Relaxed structures: SnGe

The crystal structure of SnGe was changed from P3m1 to wurtzite, NiAs type or zinc blende. The composition was held, and the atoms and the lattice relaxed within each structure's symmetry.

SnGe (P3m1), relaxed in LDA (GPAW):
{"group": "P3m1", "cell": {"a": 4.265, "c": 14.093}, "sites": [["Ge", "1a", 0, 0, 0.4045], ["Ge", "1a", 0, 0, 0.9024], ["Ge", "1b", "1/3", "2/3", 0.3553], ["Ge", "1c", "2/3", "1/3", 0.6528], ["Sn", "1a", 0, 0, 0.0862], ["Sn", "1a", 0, 0, 0.5906], ["Sn", "1b", "1/3", "2/3", 0.1685], ["Sn", "1c", "2/3", "1/3", 0.8398]]}

SnGe (P63/mmc), relaxed in LDA (GPAW):
{"group": "P6_3/mmc", "cell": {"a": 3.874, "c": 7.042}, "sites": [["Ge", "2c", "1/3", "2/3", 0.25], ["Sn", "2a", 0, 0, 0]]}
